Relaxed structures: Sn3SiO8

In Sn3SiO8, every Sn atom was replaced by Ti, Ge, Zr or Hf. Each began in the structure of Sn3SiO8, and the atoms and the lattice relaxed within its symmetry.

Ti3SiO8 (P2/m), relaxed in PBE (Quantum ESPRESSO):
{"group": "P2/m", "cell": {"a": 4.54, "b": 2.895, "c": 9.142, "beta": 90.61}, "sites": [["O", "2m", 0.2829, 0, 0.6377], ["O", "2m", 0.3087, 0, 0.1624], ["O", "2n", 0.182, 0.5, 0.4103], ["O", "2n", 0.1991, 0.5, 0.9015], ["Si", "1c", 0, 0, 0.5], ["Ti", "1a", 0, 0, 0], ["Ti", "2n", 0.498, 0.5, 0.2627]]}

Zr3SiO8 (P2/m), unstable to distortion according to a learned potential, relaxed in PBE (Quantum ESPRESSO):
{"group": "P2/m", "cell": {"a": 4.715, "b": 3.166, "c": 9.505, "beta": 91.57}, "sites": [["O", "2m", 0.2613, 0, 0.6306], ["O", "2m", 0.3156, 0, 0.1665], ["O", "2n", 0.1818, 0.5, 0.415], ["O", "2n", 0.1979, 0.5, 0.8993], ["Si", "1c", 0, 0, 0.5], ["Zr", "1a", 0, 0, 0], ["Zr", "2n", 0.4936, 0.5, 0.7302]]}

Hf3SiO8 (P2/m), unstable to distortion according to a learned potential, relaxed in PBE (Quantum ESPRESSO) (doubtful):
{"group": "P2/m", "cell": {"a": 4.694, "b": 3.147, "c": 9.456, "beta": 91.53}, "sites": [["Hf", "1a", 0, 0, 0], ["Hf", "2n", 0.4928, 0.5, 0.7312], ["O", "2m", 0.2646, 0, 0.6313], ["O", "2m", 0.3137, 0, 0.1652], ["O", "2n", 0.1814, 0.5, 0.4144], ["O", "2n", 0.1985, 0.5, 0.8988], ["Si", "1c", 0, 0, 0.5]]}

Zr3SiO8 (P2/m), held on the lattice of Sn3SiO8, relaxed in PBE (Quantum ESPRESSO):
{"group": "P2/m", "cell": {"a": 4.653, "b": 3.124, "c": 9.407, "beta": 91.14}, "sites": [["O", "2m", 0.2596, 0, 0.6318], ["O", "2m", 0.3091, 0, 0.1672], ["O", "2n", 0.1824, 0.5, 0.4161], ["O", "2n", 0.2043, 0.5, 0.9006], ["Si", "1c", 0, 0, 0.5], ["Zr", "1a", 0, 0, 0], ["Zr", "2n", 0.4934, 0.5, 0.7303]]}
